Relaxed structures: CsGeBiBr6

In CsGeBiBr6, one Br atom in 18 was replaced by S, Se or Te. All runs used one cell of 27 atoms, in which the atoms and the lattice relaxed.

S substituting for Br in CsGeBiBr6 (P312), 1 in 18, spin-polarized, relaxed in PBEsol:
27
Lattice="7.2601 0.0006 7.991 -3.5929 6.1502 7.9571 -3.6361 -6.2252 7.9968" pbc="T T T"
S 2.783 0.114 5.473
Br -1.559 -2.348 5.729
Br -1.356 2.277 5.671
Cs 0.225 -0.043 7.898
Br 4.493 -0.072 10.111
Br 1.632 2.451 10.073
Br 1.227 -2.52 10.26
Br -2.181 -4.087 10.456
Br -2.462 3.928 10.466
Br -2.41 0.066 10.582
Bi 3.536 -2.116 11.822
Ge 3.584 2.08 11.763
Ge -0.088 -4.455 12.112
Bi -3.567 -2.125 12.078
Ge -3.615 2.078 12.11
Bi -0.072 4.202 12.069
Br 2.41 0.044 13.295
Br 2.185 -4.098 13.462
Br 2.369 3.819 13.53
Br -1.167 -2.578 13.662
Br -4.254 -0.059 13.9
Br -1.545 2.694 13.982
Cs -7.187 -0.108 15.891
Cs -0.047 0.009 15.88
Br 1.471 -2.247 18.308
Br -2.707 0.009 18.276
Br 1.478 2.044 18.377

Se substituting for Br in CsGeBiBr6 (P312), 1 in 18, spin-polarized, relaxed in PBEsol:
27
Lattice="7.2175 0.0033 7.9669 -3.6393 6.2086 7.9988 -3.672 -6.2595 8.0244" pbc="T T T"
Se 2.735 0.128 5.583
Br -1.522 -2.33 5.72
Br -1.337 2.286 5.681
Cs 0.036 -0.021 8.026
Br 4.422 -0.071 10.108
Br 1.575 2.462 10.089
Br 1.157 -2.537 10.299
Br -2.241 -4.059 10.458
Br -2.507 3.924 10.477
Br -2.558 0.082 10.57
Ge 3.529 2.086 11.765
Bi 3.5 -2.105 11.856
Ge -0.118 -4.414 12.093
Bi -3.635 -2.126 12.115
Ge -3.676 2.097 12.127
Bi -0.121 4.233 12.096
Br 2.379 0.045 13.339
Br 2.154 -4.082 13.481
Br 2.336 3.839 13.529
Br -1.183 -2.489 13.626
Br -4.374 -0.049 13.904
Br -1.565 2.654 13.971
Cs -0.117 0.01 15.939
Cs 3.599 6.169 15.915
Br 1.354 -2.285 18.327
Br -2.818 0.037 18.336
Br 1.355 2.109 18.408

Te substituting for Br in CsGeBiBr6 (P312), 1 in 18, spin-polarized, relaxed in PBEsol:
27
Lattice="7.5793 0.0426 7.9824 -3.4937 5.7779 7.735 -3.884 -6.3814 8.0312" pbc="T T T"
Br -1.523 -2.316 5.637
Te 3.261 0.107 5.755
Br -1.645 2.41 5.93
Cs -0.047 -0.106 8.017
Br 1.881 -2.635 9.778
Br 2.128 2.131 9.791
Br -2.295 3.372 9.991
Br 5.112 -0.042 10.374
Br -2.506 -0.613 10.53
Br -2.674 -4.801 10.96
Bi 0.069 3.713 11.515
Ge 3.884 1.971 11.7
Bi 3.775 -2.206 11.757
Ge -0.069 -4.344 11.922
Ge -3.545 1.639 11.902
Bi -3.819 -2.53 12.238
Br 2.471 -0.041 13.084
Br 2.389 3.849 13.202
Br 2.306 -4.038 13.389
Br -1.232 2.049 13.446
Br -4.385 -0.168 13.774
Br -1.561 -2.887 13.941
Cs -7.316 -0.569 15.635
Cs 0.044 -0.306 15.834
Br -2.895 -0.519 17.872
Br 1.88 1.589 18.17
Br 1.558 -2.603 18.35
